Relaxed structures: Sn6SSe5

Films of Sn6SSe5 with (010) faces were cut to different thicknesses. Each has the bulk's composition, and bare surfaces. Indices refer to the conventional cell of the ordered crystal (C2/m). On the cubic axes of the simpler crystal in which S and Se aren't told apart, (010) is of the type {110}. The in-plane lattice was held at the bulk's, and all atoms relaxed.

Sn6SSe5 (C2/m), relaxed in r2SCAN:
{"group": "C2/m", "cell": {"a": 7.323, "b": 12.719, "c": 7.332, "beta": 109.54}, "sites": [["S", "2d", 0, 0.5, 0.5], ["Se", "2a", 0, 0, 0], ["Se", "4g", 0, 0.3301, 0], ["Se", "4h", 0, 0.1652, 0.5], ["Sn", "4i", 0.2449, 0.5, 0.2561], ["Sn", "8j", 0.2464, 0.3363, 0.7481]]}

Sn6SSe5 (C2/m), relaxed in PBEsol:
{"group": "C2/m", "cell": {"a": 7.231, "b": 12.574, "c": 7.249, "beta": 109.57}, "sites": [["S", "2d", 0, 0.5, 0.5], ["Se", "2a", 0, 0, 0], ["Se", "4g", 0, 0.3301, 0], ["Se", "4h", 0, 0.1656, 0.5], ["Sn", "4i", 0.2441, 0.5, 0.2542], ["Sn", "8j", 0.2454, 0.3366, 0.7467]]}

The (010) surface of Sn6SSe5 (C2/m), 6.3 Å film, relaxed in r2SCAN:
12
Lattice="7.3318 0.0014 0 -2.449 6.9031 0 0 0 17.2727" pbc="T T F"
Se 0 0 6.667
Sn 4.832 1.652 6.68
Se 2.441 3.452 6.668
Sn 0.05 5.253 6.68
S 3.666 0.001 8.636
Sn 1.224 1.723 8.636
Se -1.224 3.452 8.636
Sn 3.659 5.182 8.636
Se 0 0 10.606
Sn 4.832 1.652 10.593
Se 2.441 3.452 10.605
Sn 0.05 5.253 10.593

The (010) surface of Sn6SSe5 (C2/m), 6.3 Å film, relaxed in PBEsol:
12
Lattice="7.2493 0.0005 0 -2.4223 6.8123 0 0 0 17.2727" pbc="T T F"
Se 0 0 6.672
Sn 4.778 1.628 6.703
Se 2.414 3.406 6.673
Sn 0.049 5.185 6.703
S 3.625 0 8.636
Sn 1.217 1.696 8.636
Se -1.211 3.406 8.636
Sn 3.61 5.117 8.636
Se 0 0 10.6
Sn 4.778 1.628 10.569
Se 2.414 3.406 10.6
Sn 0.049 5.185 10.569

The (010) surface of Sn6SSe5 (C2/m), 12.6 Å film, relaxed in r2SCAN:
24
Lattice="7.3318 0.0014 0 -2.449 6.9031 0 0 0 23.5596" pbc="T T F"
Sn 4.883 1.711 6.183
Sn -0.001 5.194 6.183
Se 0 0 6.413
Se 2.441 3.452 6.437
S 3.666 0.001 7.783
Se -1.224 3.452 7.995
Sn 1.274 1.686 8.202
Sn 3.608 5.218 8.202
Sn 4.874 1.717 10.734
Sn 0.009 5.187 10.734
Se 2.441 3.452 10.976
Se 0 0 11.063
Se -1.224 3.452 12.497
Se 3.666 0.001 12.584
Sn 1.234 1.736 12.825
Sn 3.649 5.169 12.825
Sn 4.833 1.767 15.357
Sn 0.05 5.138 15.357
Se 0 0 15.565
S 2.441 3.452 15.777
Se 3.666 0.001 17.123
Se -1.224 3.452 17.147
Sn 1.224 1.742 17.376
Sn 3.659 5.162 17.376

The (010) surface of Sn6SSe5 (C2/m), 12.6 Å film, relaxed in PBEsol:
24
Lattice="7.2493 0.0005 0 -2.4223 6.8123 0 0 0 23.5596" pbc="T T F"
Se 0 0 6.573
Sn 4.797 1.646 6.588
Se 2.414 3.406 6.583
Sn 0.03 5.167 6.588
S 3.625 0 8.313
Sn 1.244 1.679 8.41
Se -1.211 3.406 8.377
Sn 3.583 5.134 8.41
Sn 4.824 1.698 10.804
Se 2.414 3.406 10.849
Sn 0.004 5.115 10.804
Se 0 0 10.895
Se 3.625 0 12.711
Se -1.211 3.406 12.665
Sn 1.215 1.709 12.756
Sn 3.612 5.104 12.756
Sn 4.794 1.728 15.149
Sn 0.033 5.085 15.149
Se 0 0 15.182
S 2.414 3.406 15.247
Se 3.625 0 16.977
Sn 1.241 1.76 16.972
Se -1.211 3.406 16.986
Sn 3.586 5.052 16.972

The (010) surface of Sn6SSe5 (C2/m), 18.9 Å film, relaxed in r2SCAN:
36
Lattice="7.3318 0.0014 0 -2.449 6.9031 0 0 0 29.8466" pbc="T T F"
Sn 4.875 1.699 6.437
Sn 0.008 5.205 6.437
Se 0 0 6.479
Se 2.441 3.452 6.479
S 3.666 0.001 8.08
Sn 1.275 1.695 8.316
Se -1.224 3.452 8.319
Sn 3.608 5.21 8.316
Sn 4.905 1.742 10.712
Sn -0.022 5.163 10.712
Se 0 0 10.808
Se 2.441 3.452 10.771
Se -1.224 3.452 12.629
Se 3.666 0.001 12.814
Sn 1.226 1.738 12.786
Sn 3.657 5.166 12.786
Se 0 0 14.923
Sn 4.787 1.735 14.923
S 2.441 3.452 14.923
Sn 0.095 5.169 14.923
Se 3.666 0.001 17.033
Sn 1.226 1.738 17.06
Sn 3.657 5.166 17.06
Se -1.224 3.452 17.218
Se 0 0 19.039
Sn 4.905 1.742 19.135
Se 2.441 3.452 19.075
Sn -0.022 5.163 19.135
Sn 1.275 1.695 21.531
Se -1.224 3.452 21.528
Sn 3.608 5.21 21.531
S 3.666 0.001 21.766
Se 0 0 23.368
Sn 4.875 1.699 23.41
Se 2.441 3.452 23.367
Sn 0.008 5.205 23.41

The (010) surface of Sn6SSe5 (C2/m), 18.9 Å film, relaxed in PBEsol:
36
Lattice="7.2493 0.0005 0 -2.4223 6.8123 0 0 0 29.8466" pbc="T T F"
Se 0 0 6.611
Se 2.414 3.406 6.612
Sn 4.779 1.628 6.674
Sn 0.048 5.184 6.674
S 3.625 0 8.465
Sn 1.238 1.681 8.485
Se -1.211 3.406 8.48
Sn 3.589 5.131 8.485
Se 0 0 10.825
Sn 4.833 1.691 10.764
Se 2.414 3.406 10.79
Sn -0.006 5.122 10.764
Se 3.625 0 12.816
Sn 1.22 1.725 12.832
Se -1.211 3.406 12.753
Sn 3.607 5.088 12.832
Se 0 0 14.923
Sn 4.775 1.739 14.923
S 2.414 3.406 14.923
Sn 0.052 5.074 14.923
Se 3.625 0 17.03
Sn 1.22 1.725 17.014
Sn 3.607 5.088 17.014
Se -1.211 3.406 17.094
Se 0 0 19.022
Sn 4.833 1.691 19.083
Se 2.414 3.406 19.057
Sn -0.006 5.122 19.083
S 3.625 0 21.382
Sn 1.238 1.681 21.362
Se -1.211 3.406 21.367
Sn 3.589 5.131 21.362
Se 0 0 23.236
Sn 4.779 1.628 23.173
Se 2.414 3.406 23.234
Sn 0.048 5.184 23.173
